Crystal record: Ga5AlP2Sb4 (C2)

The starting structure is that of GaSb (F-43m), with 1/6 of the Ga replaced by Al and 1/3 of the Sb replaced by P in one ordered arrangement.

Method
The geometry is from r2SCAN (VASP, 450 eV cutoff) under symmetry constraints. Single-point runs followed with the hybrid HSE06 (VASP). Values from PBEsol (VASP) follow a separate relaxation.

Computing times, on virtual CPUs of a shared Intel Xeon server
Method | k-points | One run
r2SCAN (VASP) | 4×4×4 | 3.5 min on 4 CPUs
PBEsol (VASP) | 4×4×4 | 2.8 min on 2 CPUs
mBJ (VASP) | 4×4×4 | 5.4 min on 2 CPUs
OFR2 (VASP) | 4×4×4 | 3.5 min on 2 CPUs
B1WC (VASP) | 3×3×2 | 5.3 min on 16 CPUs
HSE06 (VASP) | 3×3×2 | 5 min on 16 CPUs
One run is the wall time to compute the 12-atom cell from scratch, at fixed geometry with those k-points, plus any analysis of its bands, orbitals and charges, which differs between methods.

Spin-orbit coupling is left out of the properties listed below, though the crystal holds Sb. The formation energy's elemental references include orthorhombic P.

Structure
The crystal is monoclinic (C2). Its primitive cell in extended XYZ format, in Å:
12
Lattice="-2.9604 -8.8141 -0.0016 2.9604 -8.8141 -0.0016 0 0.0017 5.906" pbc="T T T"
Al 0.805 -8.814 -0.002
P -0.495 -10.189 1.478
P -0.495 -7.438 4.425
Ga -1.869 -5.981 5.733
Ga -1.869 -11.646 0.17
Ga -1.817 -8.813 2.951
Ga 0.891 -5.981 3.126
Ga 0.891 -11.646 2.777
Sb -0.489 -4.466 1.474
Sb -0.491 -16.164 1.473
Sb -0.489 -13.161 4.429
Sb -0.491 -1.463 4.429

Properties
Method | Band gap (eV) | Formation energy (eV/atom) | Volume per atom (Å³) | Harmonic-mean electron mass (m_e)
r2SCAN | 0.93 | −0.307 | 25.68 | 0.080
HSE06 | 1.30 | n/a | n/a | n/a
PBEsol | 0.55 | −0.193 | 25.44 | 0.051

In r2SCAN the gap is direct; the valence edge is mainly Sb p and P p; the conduction edge is mainly Ga s and Sb s.

Stability
At 0 K, the machine-learned potential PET-MAD-S 1.6 finds no imaginary vibration in a supercell of 24 atoms.